Relaxed structures: CsGaSe2

In CsGaSe2, one Ga atom in 8 was replaced by Si, In or Sn. All runs used one cell of 32 atoms, in which the atoms and the lattice relaxed.

CsGaSe2 (C2/c), relaxed in HISS+SOC:
{"group": "C2/c", "cell": {"a": 7.847, "b": 12.598, "c": 6.173, "beta": 113.15}, "sites": [["Cs", "4e", 0, 0.3597, 0.25], ["Ga", "4e", 0, 0.0035, 0.75], ["Se", "8f", 0.1812, 0.1029, 0.0964]]}

Si substituting for Ga in CsGaSe2 (C2/c), 1 in 8, relaxed in r2SCAN:
32
Lattice="-8.058 -3.7724 5.7938 7.7714 -7.2127 0.5571 8.8645 3.653 6.7185" pbc="T T T"
Se 6.909 -4.069 2.263
Cs 0.65 -0.314 2.257
Cs -2.554 -3.436 3.851
Cs 3.661 -3.396 4.241
Se -1 -6.861 4.474
Se 3.541 0.443 4.642
Cs 9.806 -3.316 4.656
Se 5.145 -6.851 4.775
Se 0.356 -1.831 5.779
Se 2.027 -9.128 5.995
Ga -2.623 -7.398 6.187
Se 6.581 -1.811 6.154
Ga 0.471 -7.304 6.343
Ga 1.933 -0.064 6.376
Ga 3.557 -7.345 6.537
Se -4.182 -5.58 6.544
Se 12.766 -1.75 6.522
Ga 5.022 0.004 6.508
Si 6.633 -7.212 6.678
Ga 8.112 -0.028 6.736
Se 2.01 -5.528 6.927
Ga 11.208 0.065 6.886
Se 6.551 1.787 7.09
Se 8.178 -5.442 7.349
Se 3.404 -0.543 8.226
Se 5.077 -7.77 8.401
Cs -1.243 -4.025 8.448
Se 9.588 -0.463 8.605
Cs 4.922 -3.952 8.839
Cs 11.104 -3.917 9.188
Cs 7.964 -7.013 10.82
Se 1.675 -3.265 10.812

Si substituting for Ga in CsGaSe2 (C2/c), 1 in 8, relaxed in PBEsol:
32
Lattice="-7.9937 -3.6626 5.664 7.7145 -7.0432 0.5253 8.8017 3.5905 6.6075" pbc="T T T"
Se 6.865 -3.99 2.249
Cs 0.656 -0.323 2.217
Cs -2.535 -3.322 3.743
Cs 3.649 -3.28 4.134
Se -0.987 -6.663 4.311
Cs 9.726 -3.198 4.549
Se 3.512 0.475 4.512
Se 5.135 -6.655 4.638
Se 0.342 -1.824 5.646
Se 2.022 -8.942 5.839
Ga -2.596 -7.206 6.038
Se 6.527 -1.794 6.033
Ga 0.477 -7.107 6.186
Ga 1.916 -0.054 6.251
Ga 3.541 -7.155 6.401
Se -4.142 -5.376 6.397
Se 12.672 -1.738 6.394
Ga 4.984 0.037 6.386
Si 6.588 -7.029 6.533
Ga 8.053 -0.004 6.615
Se 2.007 -5.322 6.775
Ga 11.128 0.089 6.759
Se 6.506 1.825 6.97
Se 8.097 -5.258 7.188
Se 3.377 -0.517 8.114
Se 5.058 -7.575 8.272
Cs -1.229 -3.925 8.285
Se 9.522 -0.445 8.489
Cs 4.88 -3.844 8.677
Cs 11.026 -3.812 9.014
Se 1.667 -3.127 10.55
Cs 7.916 -6.785 10.585

In substituting for Ga in CsGaSe2 (C2/c), 1 in 8, relaxed in r2SCAN:
32
Lattice="-8.1457 -3.7624 5.7911 7.8595 -7.2089 0.5517 8.9719 3.6654 6.7448" pbc="T T T"
Se 6.955 -4.071 2.252
Cs 0.69 -0.311 2.268
Cs -2.55 -3.42 3.867
Cs 3.706 -3.343 4.242
Se -1.058 -6.859 4.459
Cs 9.924 -3.28 4.631
Se 5.067 -6.816 4.743
Se 3.657 0.471 4.68
Se 0.577 -1.902 5.801
Se 1.976 -9.123 5.95
Ga -2.675 -7.391 6.179
Se 6.695 -1.792 6.182
Ga 0.427 -7.299 6.321
Ga 2.05 -0.065 6.405
Ga 3.511 -7.348 6.541
Se -4.232 -5.569 6.535
Se 12.9 -1.732 6.541
Ga 5.139 0.029 6.542
In 6.713 -7.211 6.691
Ga 8.236 -0.015 6.762
Se 1.966 -5.523 6.901
Ga 11.342 0.084 6.905
Se 6.681 1.802 7.124
Se 8.417 -5.391 7.359
Se 3.528 -0.498 8.272
Se 4.925 -7.797 8.466
Cs -1.251 -4.015 8.459
Se 9.722 -0.444 8.625
Cs 4.954 -3.94 8.85
Cs 11.238 -3.885 9.2
Cs 8.033 -7 10.817
Se 1.71 -3.239 10.833

In substituting for Ga in CsGaSe2 (C2/c), 1 in 8, relaxed in PBEsol:
32
Lattice="-8.0854 -3.6467 5.656 7.8069 -7.0318 0.5177 8.9198 3.6082 6.6436" pbc="T T T"
Se 6.912 -3.985 2.243
Cs 0.684 -0.32 2.239
Cs -2.534 -3.3 3.759
Cs 3.683 -3.219 4.14
Se -1.045 -6.649 4.3
Cs 9.866 -3.158 4.524
Se 5.042 -6.609 4.582
Se 3.635 0.51 4.554
Se 0.576 -1.88 5.684
Se 1.969 -8.926 5.798
Ga -2.65 -7.187 6.03
Se 6.654 -1.77 6.062
Ga 0.432 -7.09 6.167
Ga 2.04 -0.037 6.289
Ga 3.497 -7.145 6.388
Se -4.197 -5.356 6.383
Se 12.821 -1.709 6.425
Ga 5.11 0.062 6.421
In 6.675 -7.001 6.537
Ga 8.188 0.013 6.644
Se 1.965 -5.307 6.745
Ga 11.274 0.117 6.786
Se 6.645 1.842 7.004
Se 8.366 -5.176 7.21
Se 3.511 -0.472 8.161
Se 4.902 -7.597 8.32
Cs -1.235 -3.903 8.293
Se 9.664 -0.42 8.513
Cs 4.933 -3.831 8.686
Cs 11.172 -3.775 9.036
Cs 7.996 -6.758 10.581
Se 1.711 -3.088 10.572

In substituting for Ga in CsGaSe2 (C2/c), 1 in 8, relaxed in HSE06:
32
Lattice="-8.185 -3.7082 5.89 7.8987 -7.2691 0.4563 8.9712 3.7465 6.8851" pbc="T T T"
Se 6.985 -4.082 2.205
Cs 0.694 -0.295 2.299
Cs -2.571 -3.398 3.904
Cs 3.694 -3.33 4.278
Se -1.078 -6.858 4.503
Cs 9.964 -3.278 4.651
Se 5.065 -6.826 4.777
Se 3.646 0.51 4.784
Se 0.549 -1.822 5.892
Se 1.964 -9.097 5.975
Ga -2.693 -7.371 6.232
Se 6.694 -1.728 6.264
Ga 0.416 -7.274 6.364
Ga 2.039 -0.007 6.518
Ga 3.511 -7.335 6.582
Se -4.248 -5.55 6.608
Se 12.912 -1.672 6.613
Ga 5.139 0.092 6.644
In 6.728 -7.195 6.715
Ga 8.244 0.036 6.865
Se 1.966 -5.513 6.965
Ga 11.356 0.143 6.998
Se 6.69 1.853 7.247
Se 8.447 -5.398 7.4
Se 3.53 -0.419 8.383
Se 4.944 -7.755 8.501
Cs -1.276 -3.953 8.587
Se 9.739 -0.367 8.727
Cs 4.94 -3.877 8.969
Cs 11.252 -3.836 9.298
Cs 8.044 -6.94 10.929
Se 1.675 -3.151 11.025

In substituting for Ga in CsGaSe2 (C2/c), 1 in 8, relaxed in HISS+SOC:
32
Lattice="-8.1304 -3.6808 5.8263 7.8467 -7.1981 0.4631 8.9216 3.7097 6.8192" pbc="T T T"
Se 6.94 -4.044 2.193
Cs 0.691 -0.294 2.276
Cs -2.554 -3.37 3.864
Cs 3.671 -3.3 4.241
Se -1.068 -6.796 4.459
Cs 9.906 -3.247 4.614
Se 5.037 -6.761 4.733
Se 3.628 0.505 4.735
Se 0.551 -1.812 5.834
Se 1.957 -9.017 5.921
Ga -2.673 -7.308 6.173
Se 6.657 -1.717 6.207
Ga 0.416 -7.209 6.304
Ga 3.493 -7.27 6.522
Se -4.221 -5.503 6.542
Ga 2.03 -0.01 6.454
Se 12.839 -1.66 6.559
Ga 5.111 0.089 6.58
In 6.688 -7.128 6.656
Ga 8.197 0.032 6.801
Se 1.955 -5.462 6.899
Ga 11.29 0.14 6.936
Se 6.652 1.835 7.177
Se 8.394 -5.344 7.335
Se 3.51 -0.42 8.303
Se 4.914 -7.688 8.426
Cs -1.263 -3.922 8.501
Se 9.681 -0.37 8.649
Cs 4.915 -3.845 8.885
Cs 11.187 -3.803 9.216
Cs 8 -6.88 10.829
Se 1.675 -3.129 10.915

Sn substituting for Ga in CsGaSe2 (C2/c), 1 in 8, relaxed in r2SCAN:
32
Lattice="-8.1541 -3.7622 5.7264 7.8694 -7.153 0.584 9.0981 3.7407 6.8808" pbc="T T T"
Cs 0.659 -0.35 2.234
Se 6.952 -4.018 2.345
Cs -2.589 -3.433 3.854
Cs 3.687 -3.301 4.294
Se -1.053 -6.84 4.485
Se 4.925 -6.837 4.56
Cs 10.06 -3.218 4.724
Se 3.764 0.516 4.749
Se 0.585 -1.691 5.841
Se 1.978 -9.084 6.02
Ga -2.681 -7.383 6.189
Se 6.815 -1.76 6.245
Ga 0.424 -7.253 6.358
Ga 3.516 -7.28 6.481
Se -4.264 -5.576 6.519
Ga 2.157 0.051 6.499
Sn 6.781 -6.805 6.559
Ga 5.25 0.05 6.607
Se 13.048 -1.657 6.719
Se 1.968 -5.47 6.916
Ga 8.35 0.011 6.874
Ga 11.463 0.14 7.066
Se 6.783 1.821 7.218
Se 8.68 -5.162 7.626
Se 3.633 -0.508 8.326
Se 5.033 -7.639 8.354
Cs -1.2 -3.949 8.459
Se 9.817 -0.393 8.76
Cs 5.093 -3.844 8.992
Cs 11.359 -3.819 9.354
Cs 8.18 -6.911 10.927
Se 1.841 -3.199 10.907

Sn substituting for Ga in CsGaSe2 (C2/c), 1 in 8, relaxed in PBEsol:
32
Lattice="-8.0914 -3.6502 5.5974 7.814 -6.983 0.55 9.0328 3.6734 6.7614" pbc="T T T"
Cs 0.658 -0.357 2.204
Se 6.907 -3.942 2.328
Cs -2.575 -3.319 3.746
Cs 3.663 -3.182 4.185
Se -1.042 -6.64 4.323
Se 4.904 -6.628 4.406
Cs 9.99 -3.102 4.608
Se 3.735 0.545 4.614
Se 0.587 -1.693 5.723
Se 1.972 -8.895 5.86
Ga -2.657 -7.189 6.04
Se 6.762 -1.746 6.119
Ga 0.429 -7.055 6.201
Ga 3.5 -7.085 6.333
Sn 6.736 -6.63 6.413
Se -4.225 -5.369 6.369
Ga 2.138 0.069 6.37
Ga 5.21 0.078 6.479
Se 12.952 -1.649 6.582
Ga 8.291 0.031 6.745
Se 1.962 -5.264 6.761
Ga 11.381 0.161 6.929
Se 6.738 1.854 7.09
Se 8.611 -4.963 7.454
Se 4.995 -7.464 8.217
Se 3.605 -0.483 8.208
Cs -1.188 -3.848 8.291
Se 9.749 -0.379 8.635
Cs 5.056 -3.747 8.815
Cs 11.28 -3.72 9.173
Se 1.83 -3.06 10.637
Cs 8.135 -6.684 10.684
